Relaxed structures: Hf3S5Te

In Hf3S5Te, a fraction x of the Hf atoms was replaced by Zr. Every composition used one cell of 9 atoms with 3 of these sites, and the atoms and the lattice relaxed.

Hf3S5Te (R3), relaxed in HSE06+D3 (VASP):
{"group": "R3", "cell": {"a": 6.352, "c": 19.004}, "sites": [["Hf", "9b", 0, 0.3409, 0.0033], ["S", "3a", 0, 0, 0.2618], ["S", "3a", 0, 0, 0.5952], ["S", "9b", 0.0004, 0.6735, 0.0765], ["Te", "3a", 0, 0, 0.9039]]}

Hf3S5Te (R3), relaxed in rev-vdW-DF2 (VASP):
{"group": "R3", "cell": {"a": 6.346, "c": 18.472}, "sites": [["Hf", "9b", 0, 0.341, 0.0034], ["S", "3a", 0, 0, 0.2582], ["S", "3a", 0, 0, 0.5916], ["S", "9b", 0.0007, 0.6734, 0.0798], ["Te", "3a", 0, 0, 0.9005]]}

Hf3S5Te (R3), relaxed in r2SCAN+D3(BJ) (VASP):
{"group": "R3", "cell": {"a": 6.363, "c": 18.62}, "sites": [["Hf", "9b", 0, 0.3411, 0.0034], ["S", "3a", 0, 0, 0.2602], ["S", "3a", 0, 0, 0.5935], ["S", "9b", 0.0008, 0.6738, 0.078], ["Te", "3a", 0, 0, 0.9023]]}

Hf2ZrS5Te (P1), relaxed in HSE06+D3 (VASP):
9
Lattice="3.1839 1.836 6.3295 -3.1949 1.8396 6.3343 -0.0023 -3.6831 6.3342" pbc="T T T"
S -0.019 -0.003 4.971
Hf -1.091 -1.795 6.392
Zr 2.101 -0.039 6.405
Hf -1.017 1.84 6.39
S 1.024 -1.902 7.782
S -2.125 0.036 7.791
S 1.089 1.855 7.787
S -0.003 -0.017 11.304
Te -0.013 -0.005 17.169

Hf2ZrS5Te (P1), relaxed in rev-vdW-DF2 (VASP):
9
Lattice="3.1787 1.8349 6.1443 -3.1904 1.8381 6.1494 -0.0031 -3.6765 6.1479" pbc="T T T"
S -0.021 -0.002 4.755
Hf -1.089 -1.789 6.208
Zr 2.098 -0.036 6.221
Hf -1.014 1.841 6.206
S 1.021 -1.897 7.618
S -2.12 0.037 7.629
S 1.085 1.852 7.625
S -0.004 -0.016 10.903
Te -0.016 -0.002 16.601

Hf2ZrS5Te (P1), relaxed in r2SCAN+D3(BJ) (VASP):
9
Lattice="3.1885 1.8413 6.1892 -3.2045 1.8451 6.1964 -0.0047 -3.6894 6.1937" pbc="T T T"
S -0.026 -0.001 4.826
Hf -1.096 -1.795 6.253
Zr 2.103 -0.037 6.267
Hf -1.019 1.846 6.251
S 1.02 -1.909 7.641
S 1.087 1.862 7.648
S -2.126 0.039 7.653
S -0.006 -0.017 11.02
Te -0.021 0.001 16.758

HfZr2S5Te (P1), relaxed in rev-vdW-DF2 (VASP):
9
Lattice="3.1921 1.8398 6.1354 -3.1953 1.8421 6.1363 0.0004 -3.6935 6.1394" pbc="T T T"
S -0.008 -0.019 4.741
Hf -1.094 -1.797 6.194
Zr 2.101 -0.042 6.207
Zr -1.022 1.845 6.206
S 1.017 -1.886 7.616
S -2.135 0.014 7.62
S 1.12 1.858 7.613
S 0.014 -0.009 10.879
Te -0.004 -0.011 16.568

HfZr2S5Te (P1), relaxed in r2SCAN+D3(BJ) (VASP):
9
Lattice="3.2053 1.8459 6.1774 -3.2107 1.849 6.1792 -0.0001 -3.7121 6.1835" pbc="T T T"
S -0.011 -0.023 4.809
Hf -1.1 -1.807 6.237
Zr 2.11 -0.045 6.25
Zr -1.026 1.851 6.248
S 1.015 -1.898 7.637
S -2.144 0.012 7.643
S 1.128 1.867 7.633
S 0.015 -0.012 10.989
Te -0.009 -0.014 16.716

Zr3S5Te (R3), relaxed in rev-vdW-DF2 (VASP):
{"group": "R3", "cell": {"a": 6.41, "c": 18.381}, "sites": [["S", "3a", 0, 0, 0.4095], ["S", "3a", 0, 0, 0.7429], ["S", "9b", 0.0073, 0.6672, 0.586], ["Te", "3a", 0, 0, 0.1004], ["Zr", "9b", 0.0078, 0.3334, 0.3297]]}

Zr3S5Te (R3), relaxed in r2SCAN+D3(BJ) (VASP):
{"group": "R3", "cell": {"a": 6.445, "c": 18.5}, "sites": [["S", "3a", 0, 0, 0.4077], ["S", "3a", 0, 0, 0.741], ["S", "9b", 0.0077, 0.6674, 0.5877], ["Te", "3a", 0, 0, 0.0988], ["Zr", "9b", 0.0079, 0.3334, 0.3298]]}
